Relaxed structures: Cu2CdSiTe4

A uniaxial stress strained Cu2CdSiTe4 along [110]. Positive strain is tensile. Indices refer to the conventional cell of the ordered crystal (I-42m). The atoms and the rest of the lattice relaxed, so that the only stress is the imposed one.

Cu2CdSiTe4 (I-42m), +0.8% uniaxial strain along [110], relaxed in PBEsol (Quantum ESPRESSO) (doubtful):
{"group": "Fmm2", "cell": {"a": 8.625, "b": 8.693, "c": 11.724}, "sites": [["Cd", "4a", 0, 0, 0.0005], ["Cu", "8b", 0.25, 0.25, 0.2505], ["Si", "4a", 0, 0, 0.5001], ["Te", "8c", 0, 0.2308, 0.6354], ["Te", "8d", 0.2311, 0, 0.3638]]}

Cu2CdSiTe4 (I-42m), +1.6% uniaxial strain along [110], relaxed in PBEsol (Quantum ESPRESSO) (doubtful):
{"group": "Fmm2", "cell": {"a": 8.628, "b": 8.762, "c": 11.673}, "sites": [["Cd", "4a", 0, 0, 0.0008], ["Cu", "8b", 0.25, 0.25, 0.251], ["Si", "4a", 0, 0, 0.5003], ["Te", "8c", 0, 0.2306, 0.6351], ["Te", "8d", 0.231, 0, 0.3633]]}

Cu2CdSiTe4 (I-42m), +2.4% uniaxial strain along [110], relaxed in PBEsol (Quantum ESPRESSO) (doubtful):
{"group": "Fmm2", "cell": {"a": 8.636, "b": 8.831, "c": 11.62}, "sites": [["Cd", "4a", 0, 0, 0.0011], ["Cu", "8b", 0.25, 0.25, 0.2515], ["Si", "4a", 0, 0, 0.5005], ["Te", "8c", 0, 0.2303, 0.6349], ["Te", "8d", 0.2309, 0, 0.3628]]}

Cu2CdSiTe4 (I-42m), +2.4% uniaxial strain along [110], other dimensions held, relaxed in PBEsol (Quantum ESPRESSO) (doubtful):
{"group": "Fmm2", "cell": {"a": 8.624, "b": 8.831, "c": 11.783}, "sites": [["Cd", "4a", 0, 0, 0.0012], ["Cu", "8b", 0.25, 0.25, 0.2515], ["Si", "4a", 0, 0, 0.5004], ["Te", "8c", 0, 0.2302, 0.6346], ["Te", "8d", 0.231, 0, 0.3631]]}
